Relaxed structures: Sn3Ge7Si2

In Sn3Ge7Si2, one Sn atom in 9 (next to 1 Ge and 3 Sn) was replaced by Al, Sb or Bi. All runs used one cell of 36 atoms, in which the atoms and the lattice relaxed.

Sn3Ge7Si2 (P3m1), relaxed in r2SCAN (our DFT code):
{"group": "P3m1", "cell": {"a": 4.115, "c": 20.637}, "sites": [["Ge", "1a", 0, 0, 0.5214], ["Ge", "1a", 0, 0, 0.851], ["Ge", "1a", 0, 0, 0.9715], ["Ge", "1b", "1/3", "2/3", 0.0093], ["Ge", "1b", "1/3", "2/3", 0.3625], ["Ge", "1b", "1/3", "2/3", 0.4829], ["Ge", "1b", "1/3", "2/3", 0.8129], ["Si", "1a", 0, 0, 0.3271], ["Si", "1a", 0, 0, 0.6387], ["Sn", "1a", 0, 0, 0.2015], ["Sn", "1b", "1/3", "2/3", 0.1372], ["Sn", "1b", "1/3", "2/3", 0.684]]}

Sn3Ge7Si2 (P3m1), relaxed in PBEsol (our DFT code):
{"group": "P3m1", "cell": {"a": 4.103, "c": 20.61}, "sites": [["Ge", "1a", 0, 0, 0.0288], ["Ge", "1a", 0, 0, 0.1493], ["Ge", "1a", 0, 0, 0.4786], ["Ge", "1b", "1/3", "2/3", 0.1872], ["Ge", "1b", "1/3", "2/3", 0.5169], ["Ge", "1b", "1/3", "2/3", 0.6374], ["Ge", "1b", "1/3", "2/3", 0.9911], ["Si", "1a", 0, 0, 0.3613], ["Si", "1a", 0, 0, 0.6724], ["Sn", "1a", 0, 0, 0.7978], ["Sn", "1b", "1/3", "2/3", 0.316], ["Sn", "1b", "1/3", "2/3", 0.8632]]}

Sn3Ge7Si2 (P3m1), relaxed in AM05 (VASP):
{"group": "P3m1", "cell": {"a": 4.123, "c": 20.682}, "sites": [["Ge", "1a", 0, 0, 0.0285], ["Ge", "1a", 0, 0, 0.1493], ["Ge", "1a", 0, 0, 0.4785], ["Ge", "1b", "1/3", "2/3", 0.1873], ["Ge", "1b", "1/3", "2/3", 0.517], ["Ge", "1b", "1/3", "2/3", 0.6377], ["Ge", "1b", "1/3", "2/3", 0.9907], ["Si", "1a", 0, 0, 0.3613], ["Si", "1a", 0, 0, 0.6727], ["Sn", "1a", 0, 0, 0.7981], ["Sn", "1b", "1/3", "2/3", 0.3161], ["Sn", "1b", "1/3", "2/3", 0.8628]]}

Sn3Ge7Si2 (P3m1), relaxed in r2SCAN+SOC (our DFT code):
{"group": "P3m1", "cell": {"a": 4.114, "c": 20.635}, "sites": [["Ge", "1a", 0, 0, 0.0285], ["Ge", "1a", 0, 0, 0.149], ["Ge", "1a", 0, 0, 0.4786], ["Ge", "1b", "1/3", "2/3", 0.1871], ["Ge", "1b", "1/3", "2/3", 0.5171], ["Ge", "1b", "1/3", "2/3", 0.6375], ["Ge", "1b", "1/3", "2/3", 0.9907], ["Si", "1a", 0, 0, 0.3613], ["Si", "1a", 0, 0, 0.6729], ["Sn", "1a", 0, 0, 0.7985], ["Sn", "1b", "1/3", "2/3", 0.316], ["Sn", "1b", "1/3", "2/3", 0.8628]]}

Al substituting for Sn (next to 1 Ge and 3 Sn) in Sn3Ge7Si2 (P3m1), 1 in 9, relaxed in r2SCAN (our DFT code):
{"group": "P31m", "cell": {"a": 7.078, "c": 20.622}, "sites": [["Al", "1a", 0, 0, 0.8676], ["Ge", "1a", 0, 0, 0.1868], ["Ge", "1a", 0, 0, 0.517], ["Ge", "1a", 0, 0, 0.6369], ["Ge", "1a", 0, 0, 0.9871], ["Ge", "2b", "1/3", "2/3", 0.1866], ["Ge", "2b", "1/3", "2/3", 0.5182], ["Ge", "2b", "1/3", "2/3", 0.6389], ["Ge", "2b", "1/3", "2/3", 0.9891], ["Ge", "3c", 0, 0.3314, 0.0275], ["Ge", "3c", 0, 0.3334, 0.1479], ["Ge", "3c", 0, 0.3338, 0.4788], ["Si", "3c", 0, 0.3321, 0.6745], ["Si", "3c", 0, 0.3338, 0.3616], ["Sn", "1a", 0, 0, 0.3158], ["Sn", "2b", "1/3", "2/3", 0.3154], ["Sn", "2b", "1/3", "2/3", 0.8608], ["Sn", "3c", 0, 0.3088, 0.7999]]}

Al substituting for Sn (next to 1 Ge and 3 Sn) in Sn3Ge7Si2 (P3m1), 1 in 9, relaxed in PBEsol (our DFT code):
{"group": "P31m", "cell": {"a": 7.063, "c": 20.585}, "sites": [["Al", "1a", 0, 0, 0.8693], ["Ge", "1a", 0, 0, 0.1866], ["Ge", "1a", 0, 0, 0.5168], ["Ge", "1a", 0, 0, 0.6368], ["Ge", "1a", 0, 0, 0.9886], ["Ge", "2b", "1/3", "2/3", 0.1866], ["Ge", "2b", "1/3", "2/3", 0.5183], ["Ge", "2b", "1/3", "2/3", 0.6391], ["Ge", "2b", "1/3", "2/3", 0.9888], ["Ge", "3c", 0, 0.3324, 0.0276], ["Ge", "3c", 0, 0.3337, 0.1481], ["Ge", "3c", 0, 0.3338, 0.4789], ["Si", "3c", 0, 0.3318, 0.6743], ["Si", "3c", 0, 0.3338, 0.3617], ["Sn", "1a", 0, 0, 0.3155], ["Sn", "2b", "1/3", "2/3", 0.3152], ["Sn", "2b", "1/3", "2/3", 0.8603], ["Sn", "3c", 0, 0.3061, 0.7995]]}

Al substituting for Sn (next to 1 Ge and 3 Sn) in Sn3Ge7Si2 (P3m1), 1 in 9, relaxed in r2SCAN+SOC (our DFT code):
{"group": "P31m", "cell": {"a": 7.078, "c": 20.613}, "sites": [["Al", "1a", 0, 0, 0.1326], ["Ge", "1a", 0, 0, 0.013], ["Ge", "1a", 0, 0, 0.3629], ["Ge", "1a", 0, 0, 0.4829], ["Ge", "1a", 0, 0, 0.8133], ["Ge", "2b", "1/3", "2/3", 0.0109], ["Ge", "2b", "1/3", "2/3", 0.361], ["Ge", "2b", "1/3", "2/3", 0.4817], ["Ge", "2b", "1/3", "2/3", 0.8135], ["Ge", "3c", 0, 0.6663, 0.5212], ["Ge", "3c", 0, 0.6667, 0.8521], ["Ge", "3c", 0, 0.6686, 0.9726], ["Si", "3c", 0, 0.6662, 0.6383], ["Si", "3c", 0, 0.6678, 0.3254], ["Sn", "1a", 0, 0, 0.6843], ["Sn", "2b", "1/3", "2/3", 0.1392], ["Sn", "2b", "1/3", "2/3", 0.6847], ["Sn", "3c", 0, 0.6908, 0.2]]}

Sb substituting for Sn (next to 1 Ge and 3 Sn) in Sn3Ge7Si2 (P3m1), 1 in 9, relaxed in r2SCAN (our DFT code):
{"group": "P31m", "cell": {"a": 7.14, "c": 20.644}, "sites": [["Ge", "1a", 0, 0, 0.0072], ["Ge", "1a", 0, 0, 0.3627], ["Ge", "1a", 0, 0, 0.4833], ["Ge", "1a", 0, 0, 0.8129], ["Ge", "2b", "1/3", "2/3", 0.0089], ["Ge", "2b", "1/3", "2/3", 0.3625], ["Ge", "2b", "1/3", "2/3", 0.4831], ["Ge", "2b", "1/3", "2/3", 0.8128], ["Ge", "3c", 0, 0.6643, 0.9713], ["Ge", "3c", 0, 0.6665, 0.8506], ["Ge", "3c", 0, 0.6665, 0.5216], ["Sb", "1a", 0, 0, 0.1385], ["Si", "3c", 0, 0.6667, 0.6388], ["Si", "3c", 0, 0.6674, 0.3277], ["Sn", "1a", 0, 0, 0.6839], ["Sn", "2b", "1/3", "2/3", 0.1368], ["Sn", "2b", "1/3", "2/3", 0.6839], ["Sn", "3c", 0, 0.6614, 0.2019]]}

Sb substituting for Sn (next to 1 Ge and 3 Sn) in Sn3Ge7Si2 (P3m1), 1 in 9, relaxed in PBEsol (our DFT code):
{"group": "P31m", "cell": {"a": 7.118, "c": 20.613}, "sites": [["Ge", "1a", 0, 0, 0.1873], ["Ge", "1a", 0, 0, 0.5165], ["Ge", "1a", 0, 0, 0.6373], ["Ge", "1a", 0, 0, 0.9926], ["Ge", "2b", "1/3", "2/3", 0.1873], ["Ge", "2b", "1/3", "2/3", 0.5167], ["Ge", "2b", "1/3", "2/3", 0.6374], ["Ge", "2b", "1/3", "2/3", 0.9917], ["Ge", "3c", 0, 0.3333, 0.1497], ["Ge", "3c", 0, 0.3335, 0.4785], ["Ge", "3c", 0, 0.3352, 0.0289], ["Sb", "1a", 0, 0, 0.8614], ["Si", "3c", 0, 0.3327, 0.6718], ["Si", "3c", 0, 0.3333, 0.3613], ["Sn", "1a", 0, 0, 0.3161], ["Sn", "2b", "1/3", "2/3", 0.3161], ["Sn", "2b", "1/3", "2/3", 0.8639], ["Sn", "3c", 0, 0.3396, 0.7974]]}

Sb substituting for Sn (next to 1 Ge and 3 Sn) in Sn3Ge7Si2 (P3m1), 1 in 9, relaxed in r2SCAN+SOC (our DFT code):
{"group": "P31m", "cell": {"a": 7.136, "c": 20.652}, "sites": [["Ge", "1a", 0, 0, 0.0072], ["Ge", "1a", 0, 0, 0.3627], ["Ge", "1a", 0, 0, 0.4833], ["Ge", "1a", 0, 0, 0.8129], ["Ge", "2b", "1/3", "2/3", 0.0088], ["Ge", "2b", "1/3", "2/3", 0.3626], ["Ge", "2b", "1/3", "2/3", 0.4832], ["Ge", "2b", "1/3", "2/3", 0.8127], ["Ge", "3c", 0, 0.6644, 0.9712], ["Ge", "3c", 0, 0.6664, 0.8506], ["Ge", "3c", 0, 0.6666, 0.5216], ["Sb", "1a", 0, 0, 0.1386], ["Si", "3c", 0, 0.6667, 0.6388], ["Si", "3c", 0, 0.6673, 0.3277], ["Sn", "1a", 0, 0, 0.684], ["Sn", "2b", "1/3", "2/3", 0.1367], ["Sn", "2b", "1/3", "2/3", 0.6839], ["Sn", "3c", 0, 0.6612, 0.202]]}

Bi substituting for Sn (next to 1 Ge and 3 Sn) in Sn3Ge7Si2 (P3m1), 1 in 9, relaxed in r2SCAN (our DFT code):
{"group": "P31m", "cell": {"a": 7.138, "c": 20.751}, "sites": [["Bi", "1a", 0, 0, 0.1383], ["Ge", "1a", 0, 0, 0.0035], ["Ge", "1a", 0, 0, 0.3627], ["Ge", "1a", 0, 0, 0.4831], ["Ge", "1a", 0, 0, 0.8129], ["Ge", "2b", "1/3", "2/3", 0.0082], ["Ge", "2b", "1/3", "2/3", 0.3643], ["Ge", "2b", "1/3", "2/3", 0.4841], ["Ge", "2b", "1/3", "2/3", 0.8114], ["Ge", "3c", 0, 0.6636, 0.9696], ["Ge", "3c", 0, 0.6649, 0.8496], ["Ge", "3c", 0, 0.6671, 0.5221], ["Si", "3c", 0, 0.6652, 0.329], ["Si", "3c", 0, 0.6674, 0.6387], ["Sn", "1a", 0, 0, 0.6844], ["Sn", "2b", "1/3", "2/3", 0.1365], ["Sn", "2b", "1/3", "2/3", 0.6833], ["Sn", "3c", 0, 0.6536, 0.2041]]}

Bi substituting for Sn (next to 1 Ge and 3 Sn) in Sn3Ge7Si2 (P3m1), 1 in 9, relaxed in PBEsol (our DFT code):
{"group": "P31m", "cell": {"a": 7.105, "c": 20.775}, "sites": [["Bi", "1a", 0, 0, 0.1385], ["Ge", "1a", 0, 0, 0.0037], ["Ge", "1a", 0, 0, 0.363], ["Ge", "1a", 0, 0, 0.4833], ["Ge", "1a", 0, 0, 0.8126], ["Ge", "2b", "1/3", "2/3", 0.007], ["Ge", "2b", "1/3", "2/3", 0.365], ["Ge", "2b", "1/3", "2/3", 0.4846], ["Ge", "2b", "1/3", "2/3", 0.8109], ["Ge", "3c", 0, 0.6645, 0.9688], ["Ge", "3c", 0, 0.665, 0.849], ["Ge", "3c", 0, 0.6673, 0.5223], ["Si", "3c", 0, 0.6649, 0.33], ["Si", "3c", 0, 0.6677, 0.6386], ["Sn", "1a", 0, 0, 0.6846], ["Sn", "2b", "1/3", "2/3", 0.135], ["Sn", "2b", "1/3", "2/3", 0.6832], ["Sn", "3c", 0, 0.651, 0.2056]]}

Bi substituting for Sn (next to 1 Ge and 3 Sn) in Sn3Ge7Si2 (P3m1), 1 in 9, relaxed in AM05 (VASP):
{"group": "P31m", "cell": {"a": 7.15, "c": 20.805}, "sites": [["Bi", "1a", 0, 0, 0.139], ["Ge", "1a", 0, 0, 0.0042], ["Ge", "1a", 0, 0, 0.3625], ["Ge", "1a", 0, 0, 0.4832], ["Ge", "1a", 0, 0, 0.8127], ["Ge", "2b", "1/3", "2/3", 0.008], ["Ge", "2b", "1/3", "2/3", 0.3642], ["Ge", "2b", "1/3", "2/3", 0.4843], ["Ge", "2b", "1/3", "2/3", 0.8111], ["Ge", "3c", 0, 0.664, 0.9695], ["Ge", "3c", 0, 0.6651, 0.8493], ["Ge", "3c", 0, 0.6672, 0.5221], ["Si", "3c", 0, 0.6651, 0.3292], ["Si", "3c", 0, 0.6675, 0.6387], ["Sn", "1a", 0, 0, 0.6844], ["Sn", "2b", "1/3", "2/3", 0.1361], ["Sn", "2b", "1/3", "2/3", 0.6831], ["Sn", "3c", 0, 0.652, 0.2046]]}

Bi substituting for Sn (next to 1 Ge and 3 Sn) in Sn3Ge7Si2 (P3m1), 1 in 9, relaxed in r2SCAN+SOC (our DFT code):
{"group": "P31m", "cell": {"a": 7.136, "c": 20.755}, "sites": [["Bi", "1a", 0, 0, 0.8616], ["Ge", "1a", 0, 0, 0.1871], ["Ge", "1a", 0, 0, 0.5169], ["Ge", "1a", 0, 0, 0.6373], ["Ge", "1a", 0, 0, 0.9965], ["Ge", "2b", "1/3", "2/3", 0.1886], ["Ge", "2b", "1/3", "2/3", 0.5159], ["Ge", "2b", "1/3", "2/3", 0.6357], ["Ge", "2b", "1/3", "2/3", 0.9917], ["Ge", "3c", 0, 0.3329, 0.4779], ["Ge", "3c", 0, 0.3351, 0.1504], ["Ge", "3c", 0, 0.3363, 0.0304], ["Si", "3c", 0, 0.3326, 0.3613], ["Si", "3c", 0, 0.3348, 0.671], ["Sn", "1a", 0, 0, 0.3156], ["Sn", "2b", "1/3", "2/3", 0.3167], ["Sn", "2b", "1/3", "2/3", 0.8634], ["Sn", "3c", 0, 0.3467, 0.7959]]}
